Relaxed structures: Li2I3

Hydrostatic pressure was applied to Li2I3. The atoms and the lattice relaxed at each pressure.

Li2I3 (R-3c), unstable to distortion according to a learned potential, relaxed in PBEsol (GPAW):
{"group": "R-3c", "cell": {"a": 7.408, "c": 18.15}, "sites": [["I", "18e", 0, 0.3293, 0.25], ["Li", "12c", 0, 0, 0.1584]]}

Li2I3 (R-3c), at 2 GPa, relaxed in PBEsol (GPAW):
{"group": "R-3c", "cell": {"a": 7.165, "c": 17.862}, "sites": [["I", "18e", 0, 0.3342, 0.25], ["Li", "12c", 0, 0, 0.1617]]}

Li2I3 (R-3c), at 4 GPa, relaxed in PBEsol (GPAW):
{"group": "R-3c", "cell": {"a": 6.434, "c": 20.739}, "sites": [["I", "18e", 0, 0.342, 0.75], ["Li", "12c", 0, 0, 0.1691]]}

Li2I3 (R-3c), at 8 GPa, relaxed in PBEsol (GPAW):
{"group": "R-3c", "cell": {"a": 6.277, "c": 19.975}, "sites": [["I", "18e", 0, 0.3455, 0.25], ["Li", "12c", 0, 0, 0.1703]]}
